Relaxed structures: PdSe2

In PdSe2, every Se atom was replaced by S or Te. Each began in the structure of PdSe2, and the atoms and the lattice relaxed within its symmetry.

PdS2 (Pa-3), unstable to distortion according to a learned potential, relaxed in PBEsol:
{"group": "Pa-3", "cell": {"a": 5.85}, "sites": [["Pd", "4b", 0, 0, 0.5], ["S", "8c", 0.1013, 0.1013, 0.1013]]}

PdS2 (Pa-3), held on the lattice of PdSe2, relaxed in PBEsol:
{"group": "Pa-3", "cell": {"a": 6.151}, "sites": [["Pd", "4b", 0, 0, 0.5], ["S", "8c", 0.0971, 0.0971, 0.0971]]}
